Relaxed structures: In5AlN3P3

In In5AlN3P3, every In atom was replaced by As or Sb. Each began in the structure of In5AlN3P3, and the atoms and the lattice relaxed within its symmetry.

In5AlN3P3 (P3m1), relaxed in TM (VASP):
{"group": "P3m1", "cell": {"a": 3.778, "c": 18.679}, "sites": [["Al", "1b", "1/3", "2/3", 0.0065], ["In", "1b", "1/3", "2/3", 0.3351], ["In", "1b", "1/3", "2/3", 0.6765], ["In", "1c", "2/3", "1/3", 0.1378], ["In", "1c", "2/3", "1/3", 0.5301], ["In", "1c", "2/3", "1/3", 0.8238], ["N", "1b", "1/3", "2/3", 0.1072], ["N", "1b", "1/3", "2/3", 0.7922], ["N", "1c", "2/3", "1/3", 0.6459], ["P", "1b", "1/3", "2/3", 0.469], ["P", "1c", "2/3", "1/3", 0.2746], ["P", "1c", "2/3", "1/3", 0.9614]]}

In5AlN3P3 (P3m1), relaxed in LDA (CP2K):
{"group": "P3m1", "cell": {"a": 3.751, "c": 18.582}, "sites": [["Al", "1b", "1/3", "2/3", 0.0065], ["In", "1b", "1/3", "2/3", 0.3351], ["In", "1b", "1/3", "2/3", 0.6767], ["In", "1c", "2/3", "1/3", 0.1386], ["In", "1c", "2/3", "1/3", 0.5294], ["In", "1c", "2/3", "1/3", 0.8244], ["N", "1b", "1/3", "2/3", 0.1072], ["N", "1b", "1/3", "2/3", 0.792], ["N", "1c", "2/3", "1/3", 0.6449], ["P", "1b", "1/3", "2/3", 0.4689], ["P", "1c", "2/3", "1/3", 0.2752], ["P", "1c", "2/3", "1/3", 0.9612]]}

As5AlN3P3 (P3m1), unstable to distortion according to a learned potential, relaxed in PBEsol (our DFT code):
{"group": "P3m1", "cell": {"a": 3.602, "c": 20.361}, "sites": [["Al", "1b", "1/3", "2/3", 0.004], ["As", "1b", "1/3", "2/3", 0.3049], ["As", "1b", "1/3", "2/3", 0.695], ["As", "1c", "2/3", "1/3", 0.1089], ["As", "1c", "2/3", "1/3", 0.5449], ["As", "1c", "2/3", "1/3", 0.8109], ["N", "1b", "1/3", "2/3", 0.0987], ["N", "1b", "1/3", "2/3", 0.7909], ["N", "1c", "2/3", "1/3", 0.7159], ["P", "1b", "1/3", "2/3", 0.4828], ["P", "1c", "2/3", "1/3", 0.2437], ["P", "1c", "2/3", "1/3", 0.9595]]}

As5AlN3P3 (P3m1), unstable to distortion according to a learned potential, relaxed in TM (VASP):
{"group": "P3m1", "cell": {"a": 3.605, "c": 20.872}, "sites": [["Al", "1b", "1/3", "2/3", 0.0091], ["As", "1b", "1/3", "2/3", 0.3012], ["As", "1b", "1/3", "2/3", 0.694], ["As", "1c", "2/3", "1/3", 0.105], ["As", "1c", "2/3", "1/3", 0.5456], ["As", "1c", "2/3", "1/3", 0.8075], ["N", "1b", "1/3", "2/3", 0.1015], ["N", "1b", "1/3", "2/3", 0.7865], ["N", "1c", "2/3", "1/3", 0.7151], ["P", "1b", "1/3", "2/3", 0.4849], ["P", "1c", "2/3", "1/3", 0.2411], ["P", "1c", "2/3", "1/3", 0.9685]]}

As5AlN3P3 (P3m1), unstable to distortion according to a learned potential, relaxed in HSE06 (our DFT code):
{"group": "P3m1", "cell": {"a": 3.62, "c": 22.618}, "sites": [["Al", "1b", "1/3", "2/3", 0.0094], ["As", "1b", "1/3", "2/3", 0.2918], ["As", "1b", "1/3", "2/3", 0.7049], ["As", "1c", "2/3", "1/3", 0.0977], ["As", "1c", "2/3", "1/3", 0.5445], ["As", "1c", "2/3", "1/3", 0.8068], ["N", "1b", "1/3", "2/3", 0.093], ["N", "1b", "1/3", "2/3", 0.7883], ["N", "1c", "2/3", "1/3", 0.7232], ["P", "1b", "1/3", "2/3", 0.4893], ["P", "1c", "2/3", "1/3", 0.2368], ["P", "1c", "2/3", "1/3", 0.9742]]}

As5AlN3P3 (P3m1), unstable to distortion according to a learned potential, relaxed in LDA (CP2K) (doubtful: it relaxed to a cell whose proportions differ from the given one's by over 8%):
{"group": "P3m1", "cell": {"a": 3.591, "c": 19.751}, "sites": [["Al", "1b", "1/3", "2/3", 0.0001], ["As", "1b", "1/3", "2/3", 0.3089], ["As", "1b", "1/3", "2/3", 0.694], ["As", "1c", "2/3", "1/3", 0.1089], ["As", "1c", "2/3", "1/3", 0.5457], ["As", "1c", "2/3", "1/3", 0.8134], ["N", "1b", "1/3", "2/3", 0.0964], ["N", "1b", "1/3", "2/3", 0.7937], ["N", "1c", "2/3", "1/3", 0.7153], ["P", "1b", "1/3", "2/3", 0.4817], ["P", "1c", "2/3", "1/3", 0.2456], ["P", "1c", "2/3", "1/3", 0.9563]]}

Sb5AlN3P3 (P3m1), unstable to distortion according to a learned potential, relaxed in PBEsol (our DFT code) (doubtful: it relaxed to a cell whose proportions differ from the given one's by over 8%):
{"group": "P3m1", "cell": {"a": 3.807, "c": 21.825}, "sites": [["Al", "1b", "1/3", "2/3", 0.9991], ["N", "1b", "1/3", "2/3", 0.0863], ["N", "1b", "1/3", "2/3", 0.792], ["N", "1c", "2/3", "1/3", 0.7178], ["P", "1b", "1/3", "2/3", 0.4817], ["P", "1c", "2/3", "1/3", 0.2461], ["P", "1c", "2/3", "1/3", 0.9671], ["Sb", "1b", "1/3", "2/3", 0.3105], ["Sb", "1b", "1/3", "2/3", 0.6937], ["Sb", "1c", "2/3", "1/3", 0.1039], ["Sb", "1c", "2/3", "1/3", 0.5456], ["Sb", "1c", "2/3", "1/3", 0.816]]}

Sb5AlN3P3 (P3m1), unstable to distortion according to a learned potential, relaxed in TM (VASP):
{"group": "P3m1", "cell": {"a": 3.783, "c": 22.699}, "sites": [["Al", "1b", "1/3", "2/3", 0.0002], ["N", "1b", "1/3", "2/3", 0.0835], ["N", "1b", "1/3", "2/3", 0.788], ["N", "1c", "2/3", "1/3", 0.7182], ["P", "1b", "1/3", "2/3", 0.4861], ["P", "1c", "2/3", "1/3", 0.2478], ["P", "1c", "2/3", "1/3", 0.9708], ["Sb", "1b", "1/3", "2/3", 0.3102], ["Sb", "1b", "1/3", "2/3", 0.6941], ["Sb", "1c", "2/3", "1/3", 0.1005], ["Sb", "1c", "2/3", "1/3", 0.5482], ["Sb", "1c", "2/3", "1/3", 0.8125]]}

Sb5AlN3P3 (P3m1), unstable to distortion according to a learned potential, relaxed in HSE06 (our DFT code):
{"group": "P3m1", "cell": {"a": 3.808, "c": 24.492}, "sites": [["Al", "1b", "1/3", "2/3", 0.9988], ["N", "1b", "1/3", "2/3", 0.0751], ["N", "1b", "1/3", "2/3", 0.7881], ["N", "1c", "2/3", "1/3", 0.7238], ["P", "1b", "1/3", "2/3", 0.4936], ["P", "1c", "2/3", "1/3", 0.2482], ["P", "1c", "2/3", "1/3", 0.9742], ["Sb", "1b", "1/3", "2/3", 0.3045], ["Sb", "1b", "1/3", "2/3", 0.7027], ["Sb", "1c", "2/3", "1/3", 0.0916], ["Sb", "1c", "2/3", "1/3", 0.5498], ["Sb", "1c", "2/3", "1/3", 0.8098]]}

Sb5AlN3P3 (P3m1), unstable to distortion according to a learned potential, relaxed in LDA (CP2K) (doubtful: it relaxed to a cell whose proportions differ from the given one's by over 8%):
{"group": "P3m1", "cell": {"a": 3.798, "c": 21.373}, "sites": [["Al", "1b", "1/3", "2/3", 0.9972], ["N", "1b", "1/3", "2/3", 0.0855], ["N", "1b", "1/3", "2/3", 0.7938], ["N", "1c", "2/3", "1/3", 0.7178], ["P", "1b", "1/3", "2/3", 0.4786], ["P", "1c", "2/3", "1/3", 0.2479], ["P", "1c", "2/3", "1/3", 0.965], ["Sb", "1b", "1/3", "2/3", 0.3135], ["Sb", "1b", "1/3", "2/3", 0.6921], ["Sb", "1c", "2/3", "1/3", 0.1063], ["Sb", "1c", "2/3", "1/3", 0.5437], ["Sb", "1c", "2/3", "1/3", 0.8184]]}

Sb5AlN3P3 (P3m1), held on the lattice of In5AlN3P3, relaxed in r2SCAN (our DFT code):
{"group": "P3m1", "cell": {"a": 3.795, "c": 18.686}, "sites": [["Al", "1b", "1/3", "2/3", 0.996], ["N", "1b", "1/3", "2/3", 0.0959], ["N", "1b", "1/3", "2/3", 0.8], ["N", "1c", "2/3", "1/3", 0.7091], ["P", "1b", "1/3", "2/3", 0.4693], ["P", "1c", "2/3", "1/3", 0.2492], ["P", "1c", "2/3", "1/3", 0.9613], ["Sb", "1b", "1/3", "2/3", 0.3242], ["Sb", "1b", "1/3", "2/3", 0.6816], ["Sb", "1c", "2/3", "1/3", 0.1124], ["Sb", "1c", "2/3", "1/3", 0.5415], ["Sb", "1c", "2/3", "1/3", 0.8194]]}

Sb5AlN3P3 (P3m1), held on the lattice of In5AlN3P3, relaxed in PBEsol (our DFT code):
{"group": "P3m1", "cell": {"a": 3.776, "c": 18.674}, "sites": [["Al", "1b", "1/3", "2/3", 0.993], ["N", "1b", "1/3", "2/3", 0.0931], ["N", "1b", "1/3", "2/3", 0.8053], ["N", "1c", "2/3", "1/3", 0.7079], ["P", "1b", "1/3", "2/3", 0.4702], ["P", "1c", "2/3", "1/3", 0.2509], ["P", "1c", "2/3", "1/3", 0.9562], ["Sb", "1b", "1/3", "2/3", 0.3269], ["Sb", "1b", "1/3", "2/3", 0.6794], ["Sb", "1c", "2/3", "1/3", 0.1141], ["Sb", "1c", "2/3", "1/3", 0.5441], ["Sb", "1c", "2/3", "1/3", 0.819]]}

Sb5AlN3P3 (P3m1), held on the lattice of In5AlN3P3, relaxed in TM (VASP):
{"group": "P3m1", "cell": {"a": 3.778, "c": 18.678}, "sites": [["Al", "1b", "1/3", "2/3", 0.9931], ["N", "1b", "1/3", "2/3", 0.093], ["N", "1b", "1/3", "2/3", 0.806], ["N", "1c", "2/3", "1/3", 0.7088], ["P", "1b", "1/3", "2/3", 0.4705], ["P", "1c", "2/3", "1/3", 0.249], ["P", "1c", "2/3", "1/3", 0.9564], ["Sb", "1b", "1/3", "2/3", 0.326], ["Sb", "1b", "1/3", "2/3", 0.68], ["Sb", "1c", "2/3", "1/3", 0.1129], ["Sb", "1c", "2/3", "1/3", 0.5447], ["Sb", "1c", "2/3", "1/3", 0.8195]]}

Sb5AlN3P3 (P3m1), held on the lattice of In5AlN3P3, relaxed in HSE06 (our DFT code):
{"group": "P3m1", "cell": {"a": 3.789, "c": 18.638}, "sites": [["Al", "1b", "1/3", "2/3", 0.9966], ["N", "1b", "1/3", "2/3", 0.0966], ["N", "1b", "1/3", "2/3", 0.7982], ["N", "1c", "2/3", "1/3", 0.7085], ["P", "1b", "1/3", "2/3", 0.47], ["P", "1c", "2/3", "1/3", 0.2498], ["P", "1c", "2/3", "1/3", 0.9624], ["Sb", "1b", "1/3", "2/3", 0.3245], ["Sb", "1b", "1/3", "2/3", 0.6815], ["Sb", "1c", "2/3", "1/3", 0.1117], ["Sb", "1c", "2/3", "1/3", 0.5419], ["Sb", "1c", "2/3", "1/3", 0.8184]]}

Sb5AlN3P3 (P3m1), held on the lattice of In5AlN3P3, relaxed in LDA (CP2K):
{"group": "P3m1", "cell": {"a": 3.751, "c": 18.58}, "sites": [["Al", "1b", "1/3", "2/3", 0.9926], ["N", "1b", "1/3", "2/3", 0.092], ["N", "1b", "1/3", "2/3", 0.805], ["N", "1c", "2/3", "1/3", 0.709], ["P", "1b", "1/3", "2/3", 0.4693], ["P", "1c", "2/3", "1/3", 0.2512], ["P", "1c", "2/3", "1/3", 0.9569], ["Sb", "1b", "1/3", "2/3", 0.3273], ["Sb", "1b", "1/3", "2/3", 0.6783], ["Sb", "1c", "2/3", "1/3", 0.1149], ["Sb", "1c", "2/3", "1/3", 0.5432], ["Sb", "1c", "2/3", "1/3", 0.8204]]}
